Relaxed structures: Ir4Co

In Ir4Co, a fraction x of the Co atoms was replaced by Ru. Every composition used one cell of 15 atoms with 3 of these sites, and the atoms and the lattice relaxed.

Ir12Co2Ru (I4/m), spin-polarized, relaxed in PBEsol (VASP):
{"group": "I4/m", "cell": {"a": 5.986, "c": 11.359}, "sites": [["Co", "4e", 0, 0, 0.3336], ["Ir", "8h", 0.0981, 0.2974, 0.5], ["Ir", "16i", 0.1029, 0.2979, 0.1667], ["Ru", "2a", 0, 0, 0]]}

Ir12CoRu2 (I4/m), spin-polarized, relaxed in PBEsol (VASP):
{"group": "I4/m", "cell": {"a": 6.011, "c": 11.41}, "sites": [["Co", "2a", 0, 0, 0], ["Ir", "8h", 0.1041, 0.2988, 0.5], ["Ir", "16i", 0.0998, 0.298, 0.1668], ["Ru", "4e", 0, 0, 0.333]]}

Ir4Ru (I4/m), relaxed in r2SCAN (VASP):
{"group": "I4/m", "cell": {"a": 6.07, "c": 3.837}, "sites": [["Ir", "8h", 0.1014, 0.2988, 0.5], ["Ru", "2a", 0, 0, 0]]}

Ir4Ru (I4/m), relaxed in PBEsol (VASP):
{"group": "I4/m", "cell": {"a": 6.039, "c": 3.817}, "sites": [["Ir", "8h", 0.1014, 0.2988, 0.5], ["Ru", "2a", 0, 0, 0]]}
